Crystal record: BaAl2Te4 (Cccm)

BaAl2Te4 was built from BaAl2S4 (Cccm) by replacing S by Te.

Method
The geometry is from r2SCAN (our DFT code, 500 eV cutoff) under symmetry constraints. Single-point runs followed with the hybrid HSE06 (our DFT code).

Computing times, on virtual CPUs of a shared AMD EPYC server
Method | k-points | One run
r2SCAN (our DFT code) | 5×5×2 | 61 s on 2 CPUs
MS0 (VASP) | 5×5×2 | not given
r2SCAN+D4 (our DFT code) | 5×5×2 | 66 s on 1 CPU
HSE06 (our DFT code) | 3×3×1 | 30 s on 2 CPUs
DD-RSH-CAM (our DFT code) | 3×3×1 | 41 s on 2 CPUs
One run is the wall time to compute the 14-atom cell from scratch, at fixed geometry with those k-points, plus any analysis of its bands, orbitals and charges, which differs between methods. One run of DD-RSH-CAM (our DFT code) leaves out the run for its permittivity.

Spin-orbit coupling is left out of the properties listed below, though the crystal holds Te. For the thermal conductivity, force constants were fitted to randomly displaced supercells, with k-meshes of their own, for the phonons' Boltzmann equation with three-phonon, four-phonon and isotope scattering. The crystal is perfect, ordered and at its 0 K volume, and conduction and scattering by electrons are left out. With r2SCAN or PBEsol, half of about 90 measured crystals came within a fifth and nine in ten within a factor of 2, not counting the softest and most anharmonic, for which no value is given. Heat that tunnels between modes is added, by Wigner's formula. A learned potential lacks long-range dipole forces, and is typically 10 to 25% from DFT.

Structure
data_BaAl2Te4
_symmetry_space_group_name_H-M 'Cccm'
_symmetry_Int_Tables_number 66
_cell_length_a 6.753
_cell_length_b 12.239
_cell_length_c 12.279
_cell_angle_alpha 90
_cell_angle_beta 90
_cell_angle_gamma 90
loop_
_atom_site_label
_atom_site_fract_x
_atom_site_fract_y
_atom_site_fract_z
Al1 0.0008 0.7444 0
Te1 0.25 0.25 0.3349
Te2 0.2412 0.0849 0
Ba1 0 0 0.25

Properties
Property | r2SCAN | HSE06
Band gap (eV) | 2.04 | 2.37
Formation energy (eV/atom) | −1.086 | n/a
Volume per atom (Å³) | 36.24 | n/a
Mean lattice thermal conductivity at 300 K (W/(m K)) | 1.60 | n/a

In r2SCAN the gap is indirect; the valence edge is mainly Te p; the conduction edge is mainly Al s and Te p. Local-orbital vdW-DF2 in the program SIESTA disagrees on the volume per atom, giving 39.65 Å³.

Experiment
A sample of this composition has been made, with a cell that fits I4/mcm (Franke et al., 1972).

Stability
At 0 K, r2SCAN finds no imaginary vibration at the zone centre.